Relaxed structures: ScVFe4

In ScVFe4, one Sc atom in 4 was replaced by Lu, Ta or W. All runs used one cell of 24 atoms, in which the atoms and the lattice relaxed.

ScVFe4 (F-43m), spin-polarized, relaxed in r2SCAN (doubtful):
{"group": "F-43m", "cell": {"a": 6.91}, "sites": [["Fe", "16e", 0.1247, 0.1247, 0.3753], ["Sc", "4a", 0, 0, 0], ["V", "4d", 0.25, 0.25, 0.75]]}

ScVFe4 (F-43m), spin-polarized, relaxed in PBEsol (doubtful):
{"group": "F-43m", "cell": {"a": 6.694}, "sites": [["Fe", "16e", 0.1245, 0.1245, 0.3755], ["Sc", "4a", 0, 0, 0], ["V", "4d", 0.25, 0.25, 0.75]]}

Lu substituting for Sc in ScVFe4 (F-43m), 1 in 4, spin-polarized, relaxed in r2SCAN (doubtful):
{"group": "P-43m", "cell": {"a": 6.937}, "sites": [["Fe", "4e", 0.3757, 0.3757, 0.3757], ["Fe", "12i", 0.1258, 0.1258, 0.3772], ["Lu", "1a", 0, 0, 0], ["Sc", "3c", 0, 0.5, 0.5], ["V", "4e", 0.2525, 0.2525, 0.7475]]}

Lu substituting for Sc in ScVFe4 (F-43m), 1 in 4, spin-polarized, relaxed in PBEsol (doubtful):
{"group": "P-43m", "cell": {"a": 6.721}, "sites": [["Fe", "4e", 0.376, 0.376, 0.376], ["Fe", "12i", 0.1258, 0.1258, 0.378], ["Lu", "1a", 0, 0, 0], ["Sc", "3c", 0, 0.5, 0.5], ["V", "4e", 0.254, 0.254, 0.746]]}

Ta substituting for Sc in ScVFe4 (F-43m), 1 in 4, spin-polarized, relaxed in r2SCAN (doubtful):
{"group": "P-43m", "cell": {"a": 6.876}, "sites": [["Fe", "4e", 0.3748, 0.3748, 0.3748], ["Fe", "12i", 0.1229, 0.1229, 0.3723], ["Sc", "3c", 0, 0.5, 0.5], ["Ta", "1a", 0, 0, 0], ["V", "4e", 0.2521, 0.2521, 0.7479]]}

Ta substituting for Sc in ScVFe4 (F-43m), 1 in 4, spin-polarized, relaxed in PBEsol (doubtful):
{"group": "P-43m", "cell": {"a": 6.651}, "sites": [["Fe", "4e", 0.3749, 0.3749, 0.3749], ["Fe", "12i", 0.123, 0.123, 0.3718], ["Sc", "3c", 0, 0.5, 0.5], ["Ta", "1a", 0, 0, 0], ["V", "4e", 0.2495, 0.2495, 0.7504]]}

W substituting for Sc in ScVFe4 (F-43m), 1 in 4, spin-polarized, relaxed in r2SCAN (doubtful):
{"group": "P-43m", "cell": {"a": 6.859}, "sites": [["Fe", "4e", 0.3748, 0.3748, 0.3748], ["Fe", "12i", 0.1229, 0.1229, 0.3718], ["Sc", "3c", 0, 0.5, 0.5], ["V", "4e", 0.2468, 0.2468, 0.7532], ["W", "1a", 0, 0, 0]]}

W substituting for Sc in ScVFe4 (F-43m), 1 in 4, spin-polarized, relaxed in PBEsol (doubtful):
{"group": "P-43m", "cell": {"a": 6.629}, "sites": [["Fe", "4e", 0.3748, 0.3748, 0.3748], ["Fe", "12i", 0.1218, 0.1218, 0.37], ["Sc", "3c", 0, 0.5, 0.5], ["V", "4e", 0.245, 0.245, 0.755], ["W", "1a", 0, 0, 0]]}
